Trigonal Cd4ZnS4Te from first principles

The starting structure is that of CdS (F-43m), with 1/5 of the Cd replaced by Zn and 1/5 of the S replaced by Te in one ordered arrangement.

HSE06: hybrid DFT (our DFT code), gave the structure
r2SCAN: meta-GGA DFT (our DFT code), relaxed for itself
PET-OMAD-S+D3(BJ): machine-learned potential, relaxed for itself

Computing times, on virtual CPUs of a shared AMD EPYC server
Method | k-points | One run
HSE06 (our DFT code) | 7×7×7 | 63 s on 16 CPUs
r2SCAN (our DFT code) | 7×7×7 | 3 min on 1 CPU
TM (VASP) | 7×7×7 | not given
r2SCAN+D3(BJ) (our DFT code) | 7×7×7 | 81 s on 1 CPU
HISS+SOC (our DFT code) | 4×4×4 | 3.3 min on 12 CPUs
PET-OMAD-S+D3(BJ) | n/a | under 1 s on 1 CPU
One run is the wall time to compute the 10-atom cell from scratch, at fixed geometry with those k-points, plus any analysis of its bands, orbitals and charges, which differs between methods.

Spin-orbit coupling is left out of the properties listed below, though the crystal holds Te. The formation energy's elemental references include the S8 molecule.

The crystal is trigonal (R3m). Its primitive cell in JSON:
{"lattice_angstrom": [[-4.1815, 0.0, 0.0], [2.0908, -3.6213, 0.0], [2.0908, 1.2071, 17.2443]], "species": ["S", "S", "S", "S", "Zn", "Cd", "Cd", "Cd", "Cd", "Te"], "fractional": [[0.0918, 0.5459, 0.6377], [0.2943, 0.1471, 0.4414], [0.4962, 0.7481, 0.2444], [0.7145, 0.3572, 0.0717], [0.8049, 0.4024, 0.2073], [0.0153, 0.0077, 0.023], [0.1892, 0.5946, 0.7838], [0.3926, 0.1963, 0.5889], [0.5948, 0.7974, 0.3921], [0.9064, 0.9532, 0.8597]]}

Band gap (eV): HSE06 gives 0.56, r2SCAN gives 0.13
Formation energy (eV/atom): HSE06 gives −0.722, r2SCAN gives −0.741, PET-OMAD-S+D3(BJ) gives −0.572
Volume per atom (Å³): HSE06 gives 26.11, r2SCAN gives 25.94, PET-OMAD-S+D3(BJ) gives 24.46
Bulk modulus (GPa): PET-OMAD-S+D3(BJ) gives 61

At 0 K, PBEsol in our DFT code finds no imaginary vibration at the zone centre.